Relaxed structures: Zr2AsN

Films of Zr2AsN with (110) faces were cut to different thicknesses. Each has the bulk's composition, and bare surfaces. Indices refer to the conventional cell of the ordered crystal (P4/mmm). On the cubic axes of the simpler crystal in which As and N aren't told apart, (110) is of the type {100}. The in-plane lattice was held at the bulk's, and all atoms relaxed.

The (110) surface of Zr2AsN (P4/mmm), 5.0 Å film, relaxed in r2SCAN:
8
Lattice="5.102 0 0 0 5.0853 0 0 0 15.5196" pbc="T T F"
As 0 2.543 5.897
Zr 0 0 6.748
Zr 2.551 2.543 6.719
N 2.551 0 6.813
N 2.551 2.543 8.707
Zr 2.551 0 8.8
Zr 0 2.543 8.772
As 0 0 9.623

The (110) surface of Zr2AsN (P4/mmm), 5.0 Å film, relaxed in PBEsol:
8
Lattice="5.0595 0 0 0 5.0386 0 0 0 15.5196" pbc="T T F"
As 0 2.519 5.903
Zr 2.53 2.519 6.718
Zr 0 0 6.762
N 2.53 0 6.806
N 2.53 2.519 8.713
Zr 2.53 0 8.802
Zr 0 2.519 8.758
As 0 0 9.616

The (110) surface of Zr2AsN (P4/mmm), 7.6 Å film, relaxed in r2SCAN:
12
Lattice="5.102 0 0 0 5.0853 0 0 0 18.0392" pbc="T T F"
As 0 2.543 5.918
Zr 0 0 6.535
N 2.551 0 6.817
Zr 2.551 2.543 6.897
As 0 0 9.02
Zr 2.551 0 9.02
Zr 0 2.543 9.02
N 2.551 2.543 9.02
Zr 2.551 2.543 11.142
N 2.551 0 11.222
Zr 0 0 11.504
As 0 2.543 12.121

The (110) surface of Zr2AsN (P4/mmm), 7.6 Å film, relaxed in PBEsol:
12
Lattice="5.0595 0 0 0 5.0386 0 0 0 18.0392" pbc="T T F"
As 0 2.519 5.949
Zr 0 0 6.557
N 2.53 0 6.804
Zr 2.53 2.519 6.907
As 0 0 9.02
Zr 2.53 0 9.02
Zr 0 2.519 9.02
N 2.53 2.519 9.02
Zr 2.53 2.519 11.132
N 2.53 0 11.235
Zr 0 0 11.482
As 0 2.519 12.09

The (110) surface of Zr2AsN (P4/mmm), 10.1 Å film, relaxed in r2SCAN:
16
Lattice="5.102 0 0 0 5.0853 0 0 0 20.5589" pbc="T T F"
As 0 2.543 5.632
Zr 0 0 6.455
Zr 2.551 2.543 6.464
N 2.551 0 6.57
Zr 0 2.543 8.545
N 2.551 2.543 8.455
Zr 2.551 0 8.565
As 0 0 9.18
As 0 2.543 11.379
Zr 0 0 12.014
Zr 2.551 2.543 11.994
N 2.551 0 12.104
N 2.551 2.543 13.989
Zr 2.551 0 14.094
Zr 0 2.543 14.104
As 0 0 14.927

The (110) surface of Zr2AsN (P4/mmm), 10.1 Å film, relaxed in PBEsol:
16
Lattice="5.0595 0 0 0 5.0386 0 0 0 20.5589" pbc="T T F"
As 0 2.519 5.749
Zr 0 0 6.566
Zr 2.53 2.519 6.637
N 2.53 0 6.738
Zr 0 2.519 8.636
N 2.53 2.519 8.648
Zr 2.53 0 8.754
As 0 0 9.213
As 0 2.519 11.346
Zr 2.53 2.519 11.805
Zr 0 0 11.923
N 2.53 0 11.911
N 2.53 2.519 13.821
Zr 2.53 0 13.922
Zr 0 2.519 13.993
As 0 0 14.81
